Ti6IrPd (Pm-3)

The starting structure is a calculated one from the Open Quantum Materials Database.

r2SCAN: meta-GGA DFT (VASP), gave the structure
PBEsol: plane-wave DFT (VASP), relaxed for itself
RPA@r2SCAN: random-phase approximation (VASP), at the r2SCAN geometry
SevenNet-l3i5: machine-learned potential, relaxed for itself

Computing times, on virtual CPUs of a shared AMD EPYC server
Method | k-points | One run
r2SCAN (VASP) | 8×8×8 | not given
r2SCAN (GPAW) | 8×8×8 | 5.8 min on 8 CPUs
PBEsol (VASP) | 8×8×8 | not given
v2-sregTM (VASP) | 8×8×8 | not given
rSCAN (VASP) | 8×8×8 | not given
RPA@r2SCAN (VASP) | n/a | not given
SevenNet-l3i5 | n/a | 1.3 s on 1 CPU
PBEsol+DMFT (w2dynamics) | 10×10×10 | not given
One run is the wall time to compute the 8-atom cell from scratch, at fixed geometry with those k-points, plus any analysis of its bands, orbitals and charges, which differs between methods. The RPA's time for a cell covers about twenty starts of its program, on the primitive cell and several k-meshes, which count as one run. DMFT's k-points and times are for primitive cells, which can have fewer atoms, and one run covers its bands and all the iterations of its loop.

The RPA's numerical error is about 5 meV per atom in a crystal with a clear gap and 15 in one without, or at times three times that, so it doesn't resolve smaller differences. The density of states is a broadened average over interpolated bands, and can be 20% or more from the value at the Fermi level itself.

The crystal is cubic (Pm-3). Its primitive cell in extended XYZ format, in Å:
8
Lattice="5.0233 0 0 0 5.0233 0 0 0 5.0233" pbc="T T T"
Ti 1.244 0 2.512
Ti 3.779 0 2.512
Ti 2.512 1.244 0
Ti 2.512 3.779 0
Ti 0 2.512 1.244
Ti 0 2.512 3.779
Pd 2.512 2.512 2.512
Ir 0 0 0

At 0 K, SevenNet-l3i5 finds no imaginary vibration in a supercell of 64 atoms.

Formation energy (eV/atom): r2SCAN gives −0.480, PBEsol gives −0.476, RPA@r2SCAN gives −0.424, SevenNet-l3i5 gives −0.492
Volume per atom (Å³): r2SCAN gives 15.84, PBEsol gives 15.36, SevenNet-l3i5 gives 15.98
Bulk modulus (GPa): SevenNet-l3i5 gives 161
Density of states at E_F (states/eV per atom): r2SCAN gives 1.34, PBEsol gives 1.39

It has no band gap in r2SCAN, and the states at the Fermi level are mainly Ti d. The hybrid HSE06 in the program VASP has no result, as it failed a test of convergence. Dynamical mean-field theory (PBEsol+DMFT in w2dynamics; U = 5.1 eV and J = 0.7 eV on Pd d; U = 3.7 eV and J = 0.57 eV on Ti d) describes the paramagnet at 600 K. Such results depend on U and J. The paramagnet is a Fermi liquid. It has a mass enhancement of 1.2 and no large unscreened d moment.